Computed properties of In2GaP2Bi (P3m1)

This crystal was built from In2GaP2Sb (P3m1; itself made from InP by substitution) by replacing Sb by Bi.

How was it computed?
VASP relaxed the cell in r2SCAN, with PBE PAW potentials (P, Ga_d, In_d, Bi_d), a 450 eV cutoff, Gaussian smearing of 0.1 eV. A copy was also relaxed with PBEsol (VASP) and the machine-learned potential PET-MAD-S 1.6.

Computing times, on virtual CPUs of a shared Intel Xeon server
Method | k-points | One run
r2SCAN (VASP) | 10×10×4 | not given
PBEsol (VASP) | 10×10×4 | not given
r2SCAN+D3(BJ) (GPAW) | 10×10×4 | 3.4 min on 4 CPUs
HSE03 (VASP) | 6×6×2 | not given
PET-MAD-S 1.6 | n/a | under 1 s on 1 CPU
One run is the wall time to compute the 6-atom cell from scratch, at fixed geometry with those k-points, plus any analysis of its bands, orbitals and charges, which differs between methods.

The formation energy's elemental references include orthorhombic P. The density of states is a broadened average over interpolated bands, and can be 20% or more from the value at the Fermi level itself.

Where are the atoms?
The crystal is trigonal (P3m1). Its primitive cell in fractional coordinates:
a, b, c = 4.273, 4.273, 10.477 Å; α, β, γ = 90°, 90°, 120°
P 0 0 0.7614
P 0.3333 0.6667 0.0834
Ga 0.3333 0.6667 0.3084
In 0 0 0.0065
In 0.6667 0.3333 0.6839
Bi 0.6667 0.3333 0.4063

What is known of its stability?
At 0 K, local-orbital LDA in the program CP2K finds no imaginary vibration at the zone centre.

What does the calculation predict?
Property | Method and value
Formation energy (eV/atom) | r2SCAN gives −0.239, PBEsol gives −0.104, PET-MAD-S 1.6 gives −0.242
Volume per atom (Å³) | r2SCAN gives 27.62, PBEsol gives 27.28, PET-MAD-S 1.6 gives 27.60
Bulk modulus (GPa) | PET-MAD-S 1.6 gives 56
Density of states at E_F (states/eV per atom) | r2SCAN gives 0.02, PBEsol gives 0.05
Shear modulus (GPa) | PET-MAD-S 1.6 gives 28
Debye temperature from elasticity (K) | PET-MAD-S 1.6 gives 243

It has no band gap in r2SCAN.